Relaxed structures: AlB3N4

Biaxial strain was applied to AlB3N4 in the (110) plane. Positive strain is tensile. Indices refer to the conventional cell of the ordered crystal (P-4m2). On the cubic axes of the simpler crystal in which B and Al aren't told apart, (110) is of the type {100}. The atoms and the rest of the lattice relaxed, so that the only stress is the imposed one.

AlB3N4 (P-4m2), relaxed in PBE (GPAW):
{"group": "P-4m2", "cell": {"a": 2.68, "c": 7.817}, "sites": [["Al", "1c", 0.5, 0.5, 0.5], ["B", "1b", 0.5, 0.5, 0], ["B", "2e", 0, 0, 0.228], ["N", "2g", 0, 0.5, 0.3401], ["N", "2g", 0, 0.5, 0.8866]]}

AlB3N4 (P-4m2), relaxed in LDA (VASP):
{"group": "P-4m2", "cell": {"a": 2.649, "c": 7.728}, "sites": [["Al", "1c", 0.5, 0.5, 0.5], ["B", "1b", 0.5, 0.5, 0], ["B", "2e", 0, 0, 0.2281], ["N", "2g", 0, 0.5, 0.3402], ["N", "2g", 0, 0.5, 0.8866]]}

AlB3N4 (P-4m2), relaxed in SCAN (VASP):
{"group": "P-4m2", "cell": {"a": 2.666, "c": 7.758}, "sites": [["Al", "1c", 0.5, 0.5, 0.5], ["B", "1b", 0.5, 0.5, 0], ["B", "2e", 0, 0, 0.229], ["N", "2g", 0, 0.5, 0.3421], ["N", "2g", 0, 0.5, 0.886]]}

AlB3N4 (P-4m2), -3% biaxial strain in the (110) plane, relaxed in r2SCAN (VASP):
{"group": "C222", "cell": {"a": 3.663, "b": 3.848, "c": 7.533}, "sites": [["Al", "2c", 0, 0.5, 0.5], ["B", "2b", 0, 0.5, 0], ["B", "4i", 0, 0, 0.2287], ["N", "4k", 0.25, 0.25, 0.1138], ["N", "4k", 0.25, 0.25, 0.6583]]}

AlB3N4 (P-4m2), -3% biaxial strain in the (110) plane, relaxed in PBE (GPAW):
{"group": "C222", "cell": {"a": 3.676, "b": 3.862, "c": 7.583}, "sites": [["Al", "2c", 0, 0.5, 0.5], ["B", "2b", 0, 0.5, 0], ["B", "4i", 0, 0, 0.2279], ["N", "4k", 0.25, 0.25, 0.1133], ["N", "4k", 0.25, 0.25, 0.6602]]}

AlB3N4 (P-4m2), -3% biaxial strain in the (110) plane, relaxed in LDA (VASP):
{"group": "C222", "cell": {"a": 3.634, "b": 3.822, "c": 7.496}, "sites": [["Al", "2c", 0, 0.5, 0.5], ["B", "2b", 0, 0.5, 0], ["B", "4i", 0, 0, 0.2279], ["N", "4k", 0.25, 0.25, 0.1133], ["N", "4k", 0.25, 0.25, 0.6601]]}

AlB3N4 (P-4m2), -3% biaxial strain in the (110) plane, relaxed in SCAN (VASP):
{"group": "C222", "cell": {"a": 3.658, "b": 3.842, "c": 7.525}, "sites": [["Al", "2c", 0, 0.5, 0.5], ["B", "2b", 0, 0.5, 0], ["B", "4i", 0, 0, 0.2288], ["N", "4k", 0.25, 0.25, 0.1138], ["N", "4k", 0.25, 0.25, 0.6583]]}

AlB3N4 (P-4m2), -1.5% biaxial strain in the (110) plane, relaxed in r2SCAN (VASP):
{"group": "C222", "cell": {"a": 3.72, "b": 3.813, "c": 7.649}, "sites": [["Al", "2c", 0, 0.5, 0.5], ["B", "2b", 0, 0.5, 0], ["B", "4i", 0, 0, 0.2288], ["N", "4k", 0.25, 0.25, 0.1138], ["N", "4k", 0.25, 0.25, 0.6582]]}

AlB3N4 (P-4m2), -1.5% biaxial strain in the (110) plane, relaxed in PBE (GPAW):
{"group": "C222", "cell": {"a": 3.733, "b": 3.826, "c": 7.7}, "sites": [["Al", "2c", 0, 0.5, 0.5], ["B", "2b", 0, 0.5, 0], ["B", "4i", 0, 0, 0.2279], ["N", "4k", 0.25, 0.25, 0.1134], ["N", "4k", 0.25, 0.25, 0.6601]]}

AlB3N4 (P-4m2), -1.5% biaxial strain in the (110) plane, relaxed in LDA (VASP):
{"group": "C222", "cell": {"a": 3.69, "b": 3.785, "c": 7.612}, "sites": [["Al", "2c", 0, 0.5, 0.5], ["B", "2b", 0, 0.5, 0], ["B", "4i", 0, 0, 0.228], ["N", "4k", 0.25, 0.25, 0.1134], ["N", "4k", 0.25, 0.25, 0.6599]]}

AlB3N4 (P-4m2), -1.5% biaxial strain in the (110) plane, relaxed in SCAN (VASP):
{"group": "C222", "cell": {"a": 3.714, "b": 3.807, "c": 7.642}, "sites": [["Al", "2c", 0, 0.5, 0.5], ["B", "2b", 0, 0.5, 0], ["B", "4i", 0, 0, 0.2289], ["N", "4k", 0.25, 0.25, 0.1139], ["N", "4k", 0.25, 0.25, 0.6581]]}

AlB3N4 (P-4m2), +1.5% biaxial strain in the (110) plane, relaxed in r2SCAN (VASP):
{"group": "C222", "cell": {"a": 3.74, "b": 3.833, "c": 7.882}, "sites": [["Al", "2c", 0, 0.5, 0.5], ["B", "2b", 0, 0.5, 0], ["B", "4i", 0, 0, 0.2291], ["N", "4k", 0.25, 0.25, 0.3422], ["N", "4k", 0.25, 0.25, 0.886]]}

AlB3N4 (P-4m2), +1.5% biaxial strain in the (110) plane, relaxed in PBE (GPAW):
{"group": "C222", "cell": {"a": 3.752, "b": 3.846, "c": 7.935}, "sites": [["Al", "2c", 0, 0.5, 0.5], ["B", "2b", 0, 0.5, 0], ["B", "4i", 0, 0, 0.2282], ["N", "4k", 0.25, 0.25, 0.3402], ["N", "4k", 0.25, 0.25, 0.8865]]}

AlB3N4 (P-4m2), +1.5% biaxial strain in the (110) plane, relaxed in LDA (VASP):
{"group": "C222", "cell": {"a": 3.707, "b": 3.802, "c": 7.844}, "sites": [["Al", "2c", 0, 0.5, 0.5], ["B", "2b", 0, 0.5, 0], ["B", "4i", 0, 0, 0.2282], ["N", "4k", 0.25, 0.25, 0.3403], ["N", "4k", 0.25, 0.25, 0.8865]]}

AlB3N4 (P-4m2), +1.5% biaxial strain in the (110) plane, relaxed in SCAN (VASP):
{"group": "C222", "cell": {"a": 3.734, "b": 3.827, "c": 7.874}, "sites": [["Al", "2c", 0, 0.5, 0.5], ["B", "2b", 0, 0.5, 0], ["B", "4i", 0, 0, 0.2291], ["N", "4k", 0.25, 0.25, 0.3422], ["N", "4k", 0.25, 0.25, 0.8859]]}

AlB3N4 (P-4m2), +3% biaxial strain in the (110) plane, relaxed in r2SCAN (VASP):
{"group": "C222", "cell": {"a": 3.702, "b": 3.89, "c": 7.999}, "sites": [["Al", "2c", 0, 0.5, 0.5], ["B", "2b", 0, 0.5, 0], ["B", "4i", 0, 0, 0.2292], ["N", "4k", 0.25, 0.25, 0.3424], ["N", "4k", 0.25, 0.25, 0.8859]]}

AlB3N4 (P-4m2), +3% biaxial strain in the (110) plane, relaxed in PBE (GPAW):
{"group": "C222", "cell": {"a": 3.713, "b": 3.903, "c": 8.052}, "sites": [["Al", "2c", 0, 0.5, 0.5], ["B", "2b", 0, 0.5, 0], ["B", "4i", 0, 0, 0.2283], ["N", "4k", 0.25, 0.25, 0.3404], ["N", "4k", 0.25, 0.25, 0.8864]]}

AlB3N4 (P-4m2), +3% biaxial strain in the (110) plane, relaxed in LDA (VASP):
{"group": "C222", "cell": {"a": 3.666, "b": 3.859, "c": 7.96}, "sites": [["Al", "2c", 0, 0.5, 0.5], ["B", "2b", 0, 0.5, 0], ["B", "4i", 0, 0, 0.2283], ["N", "4k", 0.25, 0.25, 0.3405], ["N", "4k", 0.25, 0.25, 0.8864]]}

AlB3N4 (P-4m2), +3% biaxial strain in the (110) plane, relaxed in SCAN (VASP):
{"group": "C222", "cell": {"a": 3.697, "b": 3.884, "c": 7.991}, "sites": [["Al", "2c", 0, 0.5, 0.5], ["B", "2b", 0, 0.5, 0], ["B", "4i", 0, 0, 0.2292], ["N", "4k", 0.25, 0.25, 0.3424], ["N", "4k", 0.25, 0.25, 0.8858]]}

AlB3N4 (P-4m2), +3% biaxial strain in the (110) plane, other dimensions held, relaxed in r2SCAN (VASP):
{"group": "C222", "cell": {"a": 3.777, "b": 3.89, "c": 7.999}, "sites": [["Al", "2c", 0, 0.5, 0.5], ["B", "2b", 0, 0.5, 0], ["B", "4i", 0, 0, 0.2293], ["N", "4k", 0.25, 0.25, 0.3426], ["N", "4k", 0.25, 0.25, 0.8859]]}

AlB3N4 (P-4m2), +3% biaxial strain in the (110) plane, other dimensions held, relaxed in PBE (GPAW):
{"group": "C222", "cell": {"a": 3.79, "b": 3.903, "c": 8.052}, "sites": [["Al", "2c", 0, 0.5, 0.5], ["B", "2b", 0, 0.5, 0], ["B", "4i", 0, 0, 0.2284], ["N", "4k", 0.25, 0.25, 0.3406], ["N", "4k", 0.25, 0.25, 0.8864]]}

AlB3N4 (P-4m2), +3% biaxial strain in the (110) plane, other dimensions held, relaxed in LDA (VASP):
{"group": "C222", "cell": {"a": 3.746, "b": 3.859, "c": 7.96}, "sites": [["Al", "2c", 0, 0.5, 0.5], ["B", "2b", 0, 0.5, 0], ["B", "4i", 0, 0, 0.2284], ["N", "4k", 0.25, 0.25, 0.3407], ["N", "4k", 0.25, 0.25, 0.8864]]}

AlB3N4 (P-4m2), +3% biaxial strain in the (110) plane, other dimensions held, relaxed in SCAN (VASP):
{"group": "C222", "cell": {"a": 3.771, "b": 3.884, "c": 7.991}, "sites": [["Al", "2c", 0, 0.5, 0.5], ["B", "2b", 0, 0.5, 0], ["B", "4i", 0, 0, 0.2293], ["N", "4k", 0.25, 0.25, 0.3426], ["N", "4k", 0.25, 0.25, 0.8858]]}
